Relaxed structures: Ba2H3NO6

In Ba2H3NO6, a fraction x of the Ba atoms was replaced by Sr. Every composition used one cell of 12 atoms with 2 of these sites, and the atoms and the lattice relaxed.

Ba2H3NO6 (P-62m), relaxed in PBE (VASP):
{"group": "P-62m", "cell": {"a": 7.058, "c": 3.855}, "sites": [["Ba", "2c", "1/3", "2/3", 0], ["H", "3g", 0, 0.312, 0.5], ["N", "1a", 0, 0, 0], ["O", "3f", 0, 0.8202, 0], ["O", "3g", 0, 0.4504, 0.5]]}

Sr2H3NO6 (P-62m), relaxed in PBE (VASP):
{"group": "P-62m", "cell": {"a": 6.7, "c": 3.596}, "sites": [["H", "3g", 0, 0.3102, 0.5], ["N", "1a", 0, 0, 0], ["O", "3f", 0, 0.8108, 0], ["O", "3g", 0, 0.4558, 0.5], ["Sr", "2c", "1/3", "2/3", 0]]}
